Relaxed structures: Nb3Pt

Biaxial strain was applied to Nb3Pt in the (110) plane. Positive strain is tensile. The atoms and the rest of the lattice relaxed, so that the only stress is the imposed one.

Nb3Pt (Pm-3n), relaxed in r2SCAN+SOC:
{"group": "Pm-3n", "cell": {"a": 5.17}, "sites": [["Nb", "6c", 0, 0.5, 0.25], ["Pt", "2a", 0, 0, 0]]}

Nb3Pt (Pm-3n), relaxed in HSE12s:
{"group": "Pm-3n", "cell": {"a": 5.148}, "sites": [["Nb", "6c", 0, 0.5, 0.25], ["Pt", "2a", 0, 0, 0]]}

Nb3Pt (Pm-3n), -1% biaxial strain in the (110) plane, relaxed in r2SCAN:
{"group": "Cccm", "cell": {"a": 7.24, "b": 7.384, "c": 5.119}, "sites": [["Nb", "4b", 0, 0.5, 0.25], ["Nb", "8l", 0.1255, 0.1242, 0.5], ["Pt", "4e", 0.25, 0.25, 0]]}

Nb3Pt (Pm-3n), -1% biaxial strain in the (110) plane, relaxed in PBEsol:
{"group": "Cccm", "cell": {"a": 7.184, "b": 7.329, "c": 5.08}, "sites": [["Nb", "4b", 0, 0.5, 0.25], ["Nb", "8l", 0.1256, 0.1241, 0.5], ["Pt", "4e", 0.25, 0.25, 0]]}

Nb3Pt (Pm-3n), -1% biaxial strain in the (110) plane, relaxed in r2SCAN+SOC:
{"group": "Cccm", "cell": {"a": 7.238, "b": 7.381, "c": 5.118}, "sites": [["Nb", "4b", 0, 0.5, 0.25], ["Nb", "8l", 0.1254, 0.1244, 0.5], ["Pt", "4e", 0.25, 0.25, 0]]}

Nb3Pt (Pm-3n), -1% biaxial strain in the (110) plane, relaxed in HSE06:
{"group": "Cccm", "cell": {"a": 7.214, "b": 7.357, "c": 5.101}, "sites": [["Nb", "4b", 0, 0.5, 0.25], ["Nb", "8l", 0.1253, 0.1244, 0.5], ["Pt", "4e", 0.25, 0.25, 0]]}

Nb3Pt (Pm-3n), -1% biaxial strain in the (110) plane, relaxed in HSE12s:
{"group": "Cccm", "cell": {"a": 7.207, "b": 7.349, "c": 5.096}, "sites": [["Nb", "4b", 0, 0.5, 0.25], ["Nb", "8l", 0.1252, 0.1245, 0.5], ["Pt", "4e", 0.25, 0.25, 0]]}

Nb3Pt (Pm-3n), -2% biaxial strain in the (110) plane, relaxed in r2SCAN:
{"group": "Cccm", "cell": {"a": 7.167, "b": 7.458, "c": 5.068}, "sites": [["Nb", "4b", 0, 0.5, 0.25], ["Nb", "8l", 0.1261, 0.1235, 0.5], ["Pt", "4e", 0.25, 0.25, 0]]}

Nb3Pt (Pm-3n), -2% biaxial strain in the (110) plane, relaxed in PBEsol:
{"group": "Cccm", "cell": {"a": 7.112, "b": 7.403, "c": 5.029}, "sites": [["Nb", "4b", 0, 0.5, 0.25], ["Nb", "8l", 0.1262, 0.1233, 0.5], ["Pt", "4e", 0.25, 0.25, 0]]}

Nb3Pt (Pm-3n), -2% biaxial strain in the (110) plane, relaxed in r2SCAN+SOC:
{"group": "Cccm", "cell": {"a": 7.165, "b": 7.453, "c": 5.067}, "sites": [["Nb", "4b", 0, 0.5, 0.25], ["Nb", "8l", 0.1258, 0.1238, 0.5], ["Pt", "4e", 0.25, 0.25, 0]]}

Nb3Pt (Pm-3n), -2% biaxial strain in the (110) plane, relaxed in HSE06:
{"group": "Cccm", "cell": {"a": 7.141, "b": 7.429, "c": 5.049}, "sites": [["Nb", "4b", 0, 0.5, 0.25], ["Nb", "8l", 0.1257, 0.1238, 0.5], ["Pt", "4e", 0.25, 0.25, 0]]}

Nb3Pt (Pm-3n), -2% biaxial strain in the (110) plane, relaxed in HSE12s:
{"group": "Cccm", "cell": {"a": 7.135, "b": 7.421, "c": 5.045}, "sites": [["Nb", "4b", 0, 0.5, 0.25], ["Nb", "8l", 0.1255, 0.124, 0.5], ["Pt", "4e", 0.25, 0.25, 0]]}

Nb3Pt (Pm-3n), -3% biaxial strain in the (110) plane, relaxed in r2SCAN:
{"group": "Cccm", "cell": {"a": 7.093, "b": 7.534, "c": 5.016}, "sites": [["Nb", "4b", 0, 0.5, 0.25], ["Nb", "8l", 0.1266, 0.1228, 0.5], ["Pt", "4e", 0.25, 0.25, 0]]}

Nb3Pt (Pm-3n), -3% biaxial strain in the (110) plane, relaxed in PBEsol:
{"group": "Cccm", "cell": {"a": 7.039, "b": 7.481, "c": 4.977}, "sites": [["Nb", "4b", 0, 0.5, 0.25], ["Nb", "8l", 0.1267, 0.1227, 0.5], ["Pt", "4e", 0.25, 0.25, 0]]}

Nb3Pt (Pm-3n), -3% biaxial strain in the (110) plane, relaxed in r2SCAN+SOC:
{"group": "Cccm", "cell": {"a": 7.092, "b": 7.528, "c": 5.015}, "sites": [["Nb", "4b", 0, 0.5, 0.25], ["Nb", "8l", 0.1263, 0.1231, 0.5], ["Pt", "4e", 0.25, 0.25, 0]]}

Nb3Pt (Pm-3n), -3% biaxial strain in the (110) plane, relaxed in HSE06:
{"group": "Cccm", "cell": {"a": 7.068, "b": 7.503, "c": 4.998}, "sites": [["Nb", "4b", 0, 0.5, 0.25], ["Nb", "8l", 0.1262, 0.1232, 0.5], ["Pt", "4e", 0.25, 0.25, 0]]}

Nb3Pt (Pm-3n), -3% biaxial strain in the (110) plane, relaxed in HSE12s:
{"group": "Cccm", "cell": {"a": 7.062, "b": 7.495, "c": 4.993}, "sites": [["Nb", "4b", 0, 0.5, 0.25], ["Nb", "8l", 0.126, 0.1234, 0.5], ["Pt", "4e", 0.25, 0.25, 0]]}

Nb3Pt (Pm-3n), -3% biaxial strain in the (110) plane, other dimensions held, relaxed in r2SCAN:
{"group": "Cccm", "cell": {"a": 7.093, "b": 7.313, "c": 5.016}, "sites": [["Nb", "4b", 0, 0.5, 0.25], ["Nb", "8l", 0.1259, 0.1237, 0.5], ["Pt", "4e", 0.25, 0.25, 0]]}

Nb3Pt (Pm-3n), -3% biaxial strain in the (110) plane, other dimensions held, relaxed in PBEsol:
{"group": "Cccm", "cell": {"a": 7.039, "b": 7.257, "c": 4.977}, "sites": [["Nb", "4b", 0, 0.5, 0.25], ["Nb", "8l", 0.1259, 0.1237, 0.5], ["Pt", "4e", 0.25, 0.25, 0]]}

Nb3Pt (Pm-3n), -3% biaxial strain in the (110) plane, other dimensions held, relaxed in r2SCAN+SOC:
{"group": "Cccm", "cell": {"a": 7.092, "b": 7.312, "c": 5.015}, "sites": [["Nb", "4b", 0, 0.5, 0.25], ["Nb", "8l", 0.1257, 0.1239, 0.5], ["Pt", "4e", 0.25, 0.25, 0]]}

Nb3Pt (Pm-3n), -3% biaxial strain in the (110) plane, other dimensions held, relaxed in HSE06:
{"group": "Cccm", "cell": {"a": 7.068, "b": 7.287, "c": 4.998}, "sites": [["Nb", "4b", 0, 0.5, 0.25], ["Nb", "8l", 0.1257, 0.1239, 0.5], ["Pt", "4e", 0.25, 0.25, 0]]}

Nb3Pt (Pm-3n), -3% biaxial strain in the (110) plane, other dimensions held, relaxed in HSE12s:
{"group": "Cccm", "cell": {"a": 7.062, "b": 7.28, "c": 4.993}, "sites": [["Nb", "4b", 0, 0.5, 0.25], ["Nb", "8l", 0.1256, 0.124, 0.5], ["Pt", "4e", 0.25, 0.25, 0]]}
